Relaxed structures: BiNbSe4

A uniaxial stress strained a sheet of BiNbSe4 in its plane, at right angles to a shortest lattice vector. Positive strain is tensile. The atoms and the rest of the lattice relaxed, so that the only stress is the imposed one.

A sheet of BiNbSe4, -1.5% uniaxial strain in its plane, at right angles to a shortest lattice vector, relaxed in LDA (Quantum ESPRESSO):
6
Lattice="6.753 0 0 0 3.7047 0 0 0 16.228" pbc="T T F"
Se 1.406 1.852 6.509
Se 4.378 0 6.595
Bi 0 0 8.114
Nb 3.376 1.852 8.114
Se 2.375 0 9.633
Se 5.347 1.852 9.72

A sheet of BiNbSe4, -0.75% uniaxial strain in its plane, at right angles to a shortest lattice vector, relaxed in LDA (Quantum ESPRESSO):
6
Lattice="6.8044 0 0 0 3.6841 0 0 0 16.228" pbc="T T F"
Se 1.428 1.842 6.509
Se 4.42 0 6.595
Bi 0 0 8.114
Nb 3.402 1.842 8.114
Se 2.384 0 9.633
Se 5.376 1.842 9.719

A sheet of BiNbSe4, +0.75% uniaxial strain in its plane, at right angles to a shortest lattice vector, relaxed in LDA (Quantum ESPRESSO):
6
Lattice="6.9072 0 0 0 3.6689 0 0 0 16.228" pbc="T T F"
Se 1.466 1.834 6.521
Se 4.496 0 6.602
Bi 0 0 8.114
Nb 3.454 1.834 8.114
Se 2.412 0 9.626
Se 5.441 1.834 9.707

A sheet of BiNbSe4, +1.5% uniaxial strain in its plane, at right angles to a shortest lattice vector, relaxed in LDA (Quantum ESPRESSO):
6
Lattice="6.9586 0 0 0 3.5988 0 0 0 16.228" pbc="T T F"
Se 1.503 1.799 6.503
Se 4.554 0 6.584
Bi 0 0 8.114
Nb 3.479 1.799 8.114
Se 2.404 0 9.644
Se 5.456 1.799 9.725

A sheet of BiNbSe4, +1.5% uniaxial strain in its plane, at right angles to a shortest lattice vector, other dimensions held, relaxed in LDA (Quantum ESPRESSO):
6
Lattice="6.9586 0 0 0 3.6785 0 0 0 16.228" pbc="T T F"
Se 1.48 1.839 6.532
Se 4.53 0 6.61
Bi 0 0 8.114
Nb 3.479 1.839 8.114
Se 2.429 0 9.618
Se 5.478 1.839 9.696
